Relaxed structures: CaCO3

Biaxial strain was applied to CaCO3 in the (001) plane. Positive strain is tensile. The atoms and the rest of the lattice relaxed, so that the only stress is the imposed one.

CaCO3 (Ama2), relaxed in PBE (VASP):
{"group": "Ama2", "cell": {"a": 8.527, "b": 6.547, "c": 4.602}, "sites": [["C", "4b", 0.25, 0.356, 0.5542], ["Ca", "4a", 0, 0, 0.5013], ["O", "4b", 0.25, 0.4012, 0.8282], ["O", "8c", 0.1161, 0.3311, 0.423]]}

CaCO3 (Ama2), -1% biaxial strain in the (001) plane, relaxed in PBE (VASP):
{"group": "Ama2", "cell": {"a": 8.441, "b": 6.482, "c": 4.652}, "sites": [["C", "4b", 0.25, 0.3555, 0.5535], ["Ca", "4a", 0, 0, 0.5045], ["O", "4b", 0.25, 0.3961, 0.8264], ["O", "8c", 0.1151, 0.3324, 0.4226]]}

CaCO3 (Ama2), +1% biaxial strain in the (001) plane, relaxed in PBE (VASP):
{"group": "Ama2", "cell": {"a": 8.612, "b": 6.613, "c": 4.551}, "sites": [["C", "4b", 0.25, 0.3566, 0.5548], ["Ca", "4a", 0, 0, 0.4981], ["O", "4b", 0.25, 0.4069, 0.8297], ["O", "8c", 0.1171, 0.3298, 0.4235]]}

CaCO3 (Ama2), +2% biaxial strain in the (001) plane, relaxed in PBE (VASP):
{"group": "Ama2", "cell": {"a": 8.697, "b": 6.678, "c": 4.496}, "sites": [["C", "4b", 0.25, 0.3575, 0.5556], ["Ca", "4a", 0, 0, 0.4946], ["O", "4b", 0.25, 0.4132, 0.831], ["O", "8c", 0.118, 0.3285, 0.4242]]}

CaCO3 (Ama2), +2% biaxial strain in the (001) plane, other dimensions held, relaxed in PBE (VASP):
{"group": "Ama2", "cell": {"a": 8.697, "b": 6.678, "c": 4.602}, "sites": [["C", "4b", 0.25, 0.3564, 0.5548], ["Ca", "4a", 0, 0, 0.4994], ["O", "4b", 0.25, 0.4087, 0.826], ["O", "8c", 0.1182, 0.3287, 0.4248]]}
